Relaxed structures: ScZrCoSi2

Films of ScZrCoSi2 were cut with (001) or (010) faces. Each has the bulk's composition, and bare surfaces. Indices refer to the conventional cell of the ordered crystal (C2/m). The in-plane lattice was held at the bulk's, and all atoms relaxed.

The (001) surface of ScZrCoSi2 (C2/m), 8.2 Å film, relaxed in r2SCAN:
10
Lattice="3.8996 0 0 -1.9498 4.9284 0 0 0 19.5409" pbc="T T F"
Zr 0 1.008 6.609
Si 1.95 2.843 6.626
Sc 0 3.737 8.307
Co 1.95 1.678 8.767
Si 0 0.659 9.23
Si 1.95 3.372 10.311
Co 0 2.353 10.774
Sc 1.95 0.295 11.234
Si 0 1.188 12.915
Zr 1.95 3.023 12.932

The (001) surface of ScZrCoSi2 (C2/m), 8.2 Å film, relaxed in PBEsol:
10
Lattice="3.8731 0 0 -1.9365 4.8955 0 0 0 19.5409" pbc="T T F"
Zr 0 0.979 6.625
Si 1.937 2.839 6.65
Sc 0 3.726 8.316
Co 1.937 1.673 8.75
Si 0 0.656 9.237
Si 1.937 3.349 10.304
Co 0 2.331 10.791
Sc 1.937 0.278 11.225
Si 0 1.165 12.891
Zr 1.937 3.025 12.916

The (010) surface of ScZrCoSi2 (C2/m), 7.7 Å film, relaxed in r2SCAN:
40
Lattice="9.8263 -0.0013 0 -4.4523 8.2642 0 0 0 18.8094" pbc="T T F"
Si 0.959 0.819 6.174
Si 4.415 7.444 6.174
Si -1.644 3.102 6.439
Si 7.018 5.161 6.439
Sc 3.381 2.745 6.544
Sc 1.993 5.518 6.544
Zr 6.537 0.622 6.673
Co 0.622 2.955 6.709
Co 4.752 5.308 6.709
Zr -1.163 7.641 6.673
Co 2.097 1.083 8.196
Co 3.277 7.18 8.196
Si 4.459 1.153 8.397
Sc -0.753 1.454 8.397
Zr 6.156 3.422 8.449
Zr -0.782 4.841 8.449
Sc 6.127 6.809 8.397
Si 0.915 7.11 8.397
Si 1.583 3.449 8.571
Si 3.791 4.814 8.571
Si 1.104 0.682 10.239
Si 4.27 7.581 10.239
Zr 6.357 0.709 10.36
Sc 3.44 2.678 10.412
Si 8.054 2.977 10.412
Si -2.68 5.286 10.412
Sc 1.934 5.585 10.412
Zr -0.983 7.554 10.36
Co 0.59 3.049 10.614
Co 4.784 5.214 10.614
Co 2.065 1.176 12.1
Zr 5.976 3.508 12.136
Zr -0.602 4.755 12.136
Co 3.309 7.087 12.1
Sc -0.694 1.386 12.265
Sc 6.068 6.877 12.265
Si 4.331 1.03 12.371
Si 1.043 7.233 12.371
Si 1.728 3.313 12.635
Si 3.646 4.95 12.635

The (010) surface of ScZrCoSi2 (C2/m), 7.7 Å film, relaxed in PBEsol:
40
Lattice="9.7764 0.0011 0 -4.4277 8.1999 0 0 0 18.8094" pbc="T T F"
Si 0.968 0.798 6.2
Si 4.381 7.402 6.2
Si -1.637 3.065 6.448
Si 6.986 5.136 6.448
Sc 3.404 2.741 6.564
Sc 1.945 5.46 6.564
Zr 6.484 0.622 6.711
Co 0.624 2.946 6.713
Co 4.724 5.255 6.713
Zr -1.135 7.579 6.711
Co 2.089 1.091 8.217
Co 3.26 7.11 8.217
Si 4.436 1.159 8.43
Sc -0.754 1.433 8.383
Zr 6.122 3.399 8.444
Zr -0.774 4.802 8.444
Sc 6.103 6.768 8.383
Si 0.913 7.042 8.43
Si 1.586 3.428 8.58
Si 3.762 4.773 8.58
Si 1.088 0.673 10.23
Si 4.261 7.528 10.23
Zr 6.328 0.703 10.366
Sc 3.428 2.668 10.426
Si 8.015 2.943 10.379
Si -2.666 5.258 10.379
Sc 1.92 5.533 10.426
Zr -0.98 7.498 10.366
Co 0.586 3.009 10.593
Co 4.763 5.192 10.593
Co 2.05 1.155 12.097
Zr 5.967 3.48 12.098
Zr -0.618 4.721 12.098
Co 3.299 7.046 12.097
Sc -0.729 1.359 12.246
Sc 6.078 6.842 12.246
Si 4.312 1.036 12.362
Si 1.037 7.165 12.362
Si 1.706 3.302 12.61
Si 3.642 4.899 12.61
